Relaxed structures: In4PAsSb2

The amount of Si in strained In4PAsSb2 was varied, by putting it in place of one In atom (next to 3 P and 1 Sb) in cells of 32 and 8 atoms. In each cell the atoms and the lattice normal to the strained plane relaxed.

In4PAsSb2 (R3m), under -0.5% of biaxial strain in the (0001) plane, relaxed in PBE (VASP):
{"group": "R3m", "cell": {"a": 4.471, "c": 44.287}, "sites": [["As", "3a", 0, 0, 0.9375], ["In", "3a", 0, 0, 0.2517], ["In", "3a", 0, 0, 0.4957], ["In", "3a", 0, 0, 0.7538], ["In", "3a", 0, 0, 0.9979], ["P", "3a", 0, 0, 0.4374], ["Sb", "3a", 0, 0, 0.187], ["Sb", "3a", 0, 0, 0.689]]}

Si substituting for In (next to 3 P and 1 Sb) in In4PAsSb2 (R3m), under -0.5% of biaxial strain in the (0001) plane, 6.25% Si, relaxed in PBE (VASP):
{"group": "R3m", "cell": {"a": 8.942, "c": 43.824}, "sites": [["As", "3a", 0, 0, 0.937], ["As", "9b", 0.167, 0.334, 0.2713], ["In", "3a", 0, 0, 0.2507], ["In", "3a", 0, 0, 0.4962], ["In", "3a", 0, 0, 0.9976], ["In", "9b", 0.0012, 0.5006, 0.2522], ["In", "9b", 0.0077, 0.5039, 0.4945], ["In", "9b", 0.1679, 0.3357, 0.3325], ["In", "9b", 0.1684, 0.3368, 0.0873], ["P", "3a", 0, 0, 0.4376], ["P", "9b", 0.0283, 0.5141, 0.4353], ["Sb", "3a", 0, 0, 0.1837], ["Sb", "3a", 0, 0, 0.6938], ["Sb", "9b", 0.0002, 0.5001, 0.1872], ["Sb", "9b", 0.0015, 0.5007, 0.689], ["Si", "3a", 0, 0, 0.755]]}

Si substituting for In (next to 3 P and 1 Sb) in In4PAsSb2 (R3m), under -0.5% of biaxial strain in the (0001) plane, 25% Si, relaxed in PBE (VASP):
8
Lattice="2.2355 -3.872 0 -2.2355 -3.872 0 0 2.5813 -14.1334" pbc="T T T"
As 0 -5.163 -11.542
In 0 0 -10.683
Sb 0 0 -7.823
In 0 -2.581 -6.725
P 0 -2.581 -4.143
Si 0 -5.163 -3.781
Sb 0 -5.163 -1.158
In 0 0 -0.078
